Computed properties of La8GeSe4S3 (R-3m)

The starting structure is a calculated one from the Alexandria database (agm004711050).

How was it computed?
r2SCAN: meta-GGA DFT (our DFT code), gave the structure
PBEsol: plane-wave DFT (our DFT code), relaxed for itself
PET-OMat-S: machine-learned potential, relaxed for itself
HSE06: hybrid DFT (our DFT code), relaxed for itself

Computing times, on virtual CPUs of a shared AMD EPYC server
Method | k-points | One run
r2SCAN (our DFT code) | 5×5×5 | 2.1 min on 1 CPU
r2SCAN (VASP) | 5×5×5 | not given
PBEsol (our DFT code) | 5×5×5 | 75 s on 1 CPU
r2SCAN+SOC (our DFT code) | 5×5×5 | 75 s on 4 CPUs
r2SCAN-L (VASP) | 5×5×5 | not given
HSE06 (our DFT code) | 5×5×5 | 62 s on 12 CPUs
PET-OMat-S | n/a | under 1 s on 1 CPU
One run is the wall time to compute the 16-atom cell from scratch, at fixed geometry with those k-points, plus any analysis of its bands, orbitals and charges, which differs between methods.

The formation energy's elemental references include the S8 molecule. HSE06 tends to make a metal's bands too wide and its moments too large, so a GGA is often nearer to measurement. The density of states is a broadened average over interpolated bands, and can be 20% or more from the value at the Fermi level itself. The k-mesh alone can make changes of about 3% in the density of states, so its trend here is hardly resolved.

Where are the atoms?
Trigonal, R-3m (No. 166, hexagonal axes), with a = 8.527 Å, c = 21.147 Å
S 9e (0, 1/2, 0)
Ge 3a (0, 0, 0)
Se 3b (0, 0, 1/2), 9d (0, 1/2, 1/2)
La 6c (0, 0, 0.2553), 18h (0.1673, 0.3346, 0.0789)

What is known of its stability?
At 0 K, PBEsol finds no imaginary vibration at the zone centre.

What does the calculation predict?
Formation energy (eV/atom): r2SCAN gives −2.210, PBEsol gives −1.983, PET-OMat-S gives −1.937, HSE06 gives −2.147
Bulk modulus (GPa): PBEsol gives 78, PET-OMat-S gives 68, HSE06 gives 75
Density of states within 0.4 eV of E_F (states/eV per atom): r2SCAN gives 0.48, PBEsol gives 0.50, HSE06 gives 0.37
Shear modulus (GPa): PBEsol gives 40, PET-OMat-S gives 33, HSE06 gives 41

OFR2 in the program VASP has no result, as it failed a test of convergence.